Relaxed structures: Mo2V2STe7

A uniaxial stress strained Mo2V2STe7 along [0001]. Positive strain is tensile. Indices refer to the conventional cell of the ordered crystal (P3m1). The atoms and the rest of the lattice relaxed, so that the only stress is the imposed one.

Mo2V2STe7 (P3m1), -0.5% uniaxial strain along [0001], spin-polarized, relaxed in rev-vdW-DF2 (VASP):
{"group": "P3m1", "cell": {"a": 3.509, "c": 27.1}, "sites": [["Mo", "1a", 0, 0, 0.3683], ["Mo", "1a", 0, 0, 0.8779], ["S", "1a", 0, 0, 0.1851], ["Te", "1a", 0, 0, 0.0703], ["Te", "1a", 0, 0, 0.5574], ["Te", "1a", 0, 0, 0.6876], ["Te", "1c", "2/3", "1/3", 0.3009], ["Te", "1c", "2/3", "1/3", 0.4354], ["Te", "1c", "2/3", "1/3", 0.8107], ["Te", "1c", "2/3", "1/3", 0.9453], ["V", "1c", "2/3", "1/3", 0.1386], ["V", "1c", "2/3", "1/3", 0.6224]]}

Mo2V2STe7 (P3m1), +0.5% uniaxial strain along [0001], spin-polarized, relaxed in rev-vdW-DF2 (VASP):
{"group": "P3m1", "cell": {"a": 3.505, "c": 27.372}, "sites": [["Mo", "1a", 0, 0, 0.3678], ["Mo", "1a", 0, 0, 0.8782], ["S", "1a", 0, 0, 0.1849], ["Te", "1a", 0, 0, 0.071], ["Te", "1a", 0, 0, 0.5578], ["Te", "1a", 0, 0, 0.687], ["Te", "1c", "2/3", "1/3", 0.301], ["Te", "1c", "2/3", "1/3", 0.4345], ["Te", "1c", "2/3", "1/3", 0.8115], ["Te", "1c", "2/3", "1/3", 0.945], ["V", "1c", "2/3", "1/3", 0.1388], ["V", "1c", "2/3", "1/3", 0.6223]]}

Mo2V2STe7 (P3m1), +1% uniaxial strain along [0001], spin-polarized, relaxed in rev-vdW-DF2 (VASP):
{"group": "P3m1", "cell": {"a": 3.504, "c": 27.508}, "sites": [["Mo", "1a", 0, 0, 0.3676], ["Mo", "1a", 0, 0, 0.8784], ["S", "1a", 0, 0, 0.1848], ["Te", "1a", 0, 0, 0.0714], ["Te", "1a", 0, 0, 0.558], ["Te", "1a", 0, 0, 0.6868], ["Te", "1c", "2/3", "1/3", 0.301], ["Te", "1c", "2/3", "1/3", 0.434], ["Te", "1c", "2/3", "1/3", 0.812], ["Te", "1c", "2/3", "1/3", 0.9449], ["V", "1c", "2/3", "1/3", 0.1389], ["V", "1c", "2/3", "1/3", 0.6223]]}

Mo2V2STe7 (P3m1), +1% uniaxial strain along [0001], other dimensions held, spin-polarized, relaxed in rev-vdW-DF2 (VASP):
{"group": "P3m1", "cell": {"a": 3.507, "c": 27.508}, "sites": [["Mo", "1a", 0, 0, 0.3677], ["Mo", "1a", 0, 0, 0.8783], ["S", "1a", 0, 0, 0.1848], ["Te", "1a", 0, 0, 0.0714], ["Te", "1a", 0, 0, 0.558], ["Te", "1a", 0, 0, 0.6867], ["Te", "1c", "2/3", "1/3", 0.3012], ["Te", "1c", "2/3", "1/3", 0.434], ["Te", "1c", "2/3", "1/3", 0.8119], ["Te", "1c", "2/3", "1/3", 0.9448], ["V", "1c", "2/3", "1/3", 0.1389], ["V", "1c", "2/3", "1/3", 0.6223]]}
